Relaxed structures: SnGeSTe

Biaxial strain was applied to SnGeSTe in the (0001) plane. Positive strain is tensile. The atoms and the rest of the lattice relaxed, so that the only stress is the imposed one.

SnGeSTe (R3m), relaxed in PBEsol (VASP):
{"group": "R3m", "cell": {"a": 4.112, "c": 20.534}, "sites": [["Ge", "3a", 0, 0, 0.0236], ["S", "3a", 0, 0, 0.2748], ["Sn", "3a", 0, 0, 0.5413], ["Te", "3a", 0, 0, 0.7654]]}

SnGeSTe (R3m), -1.2% biaxial strain in the (0001) plane, relaxed in PBEsol (VASP):
{"group": "R3m", "cell": {"a": 4.063, "c": 20.811}, "sites": [["Ge", "3a", 0, 0, 0.0237], ["S", "3a", 0, 0, 0.2749], ["Sn", "3a", 0, 0, 0.5412], ["Te", "3a", 0, 0, 0.7653]]}

SnGeSTe (R3m), -2.4% biaxial strain in the (0001) plane, relaxed in PBEsol (VASP):
{"group": "R3m", "cell": {"a": 4.013, "c": 21.098}, "sites": [["Ge", "3a", 0, 0, 0.0239], ["S", "3a", 0, 0, 0.2749], ["Sn", "3a", 0, 0, 0.5411], ["Te", "3a", 0, 0, 0.7651]]}

SnGeSTe (R3m), -3.6% biaxial strain in the (0001) plane, relaxed in PBEsol (VASP):
{"group": "R3m", "cell": {"a": 3.964, "c": 21.417}, "sites": [["Ge", "3a", 0, 0, 0.024], ["S", "3a", 0, 0, 0.2751], ["Sn", "3a", 0, 0, 0.5411], ["Te", "3a", 0, 0, 0.7648]]}

SnGeSTe (R3m), -3.6% biaxial strain in the (0001) plane, other dimensions held, relaxed in PBEsol (VASP):
{"group": "R3m", "cell": {"a": 3.964, "c": 20.536}, "sites": [["Ge", "3a", 0, 0, 0.0219], ["S", "3a", 0, 0, 0.2771], ["Sn", "3a", 0, 0, 0.5398], ["Te", "3a", 0, 0, 0.7662]]}
